Monoclinic Ca2Mg10Al3Ga from first principles

This crystal was derived from CaMg5Ga2 (Immm) by replacing 75% of the Ga by Al in an ordered pattern.

We optimised the atoms and lattice with plane-wave PBEsol, keeping the symmetry. For comparison we relaxed it with the hybrid HSE06, the machine-learned potential PET-OMat-S and r2SCAN.

Computing times, on virtual CPUs of a shared AMD EPYC server
Method | k-points | One run
PBEsol | 5×5×4 | 1.8 min on 1 CPU
r2SCAN | 5×5×4 | 96 s on 1 CPU
HSE06 | 5×5×4 | 78 s on 8 CPUs
HSE03 | 5×5×4 | 74 s on 8 CPUs
PET-OMat-S | n/a | under 1 s on 1 CPU
One run is the wall time to compute the 16-atom cell from scratch, at fixed geometry with those k-points, plus any analysis of its bands, orbitals and charges, which differs between methods.

HSE06 tends to make a metal's bands too wide and its moments too large, so a GGA is often nearer to measurement. The density of states is a broadened average over interpolated bands, and can be 20% or more from the value at the Fermi level itself.

The crystal is monoclinic (C2). Its primitive cell in extended XYZ format, in Å:
16
Lattice="-2.0175 4.2962 -5.3714 2.0175 -4.2962 -5.3714 -8.0719 -0.0008 0" pbc="T T T"
Mg -6.054 -0.001 -5.371
Mg -2.018 0 -5.363
Mg -8.075 1.651 -6.962
Mg -4.035 1.68 -6.961
Mg -4.014 -1.628 -3.756
Mg -0.019 -1.627 -3.758
Mg -4.033 -1.652 -6.962
Mg -0.001 -1.681 -6.961
Mg -8.094 1.627 -3.756
Mg -4.016 1.627 -3.758
Ca -0.018 0.008 -0.036
Ca -4.018 -0.008 -0.036
Al -6.054 -0.001 -8.248
Al -2.018 0 -8.241
Al -6.054 -0.001 -2.516
Ga -2.018 0 -2.515

Property | PBEsol | HSE06 | PET-OMat-S | r2SCAN
Formation energy (eV/atom) | −0.074 | −0.086 | −0.080 | −0.091
Volume per atom (Å³) | 23.29 | 23.83 | 23.69 | 23.94
Bulk modulus (GPa) | n/a | n/a | 32 | n/a
Density of states within 0.4 eV of E_F (states/eV per atom) | 0.38 | 0.30 | n/a | 0.35

It has no band gap in PBEsol. It has none in HSE06 or HSE03 either.

At 0 K, PET-OMat-S finds no imaginary vibration at the zone centre.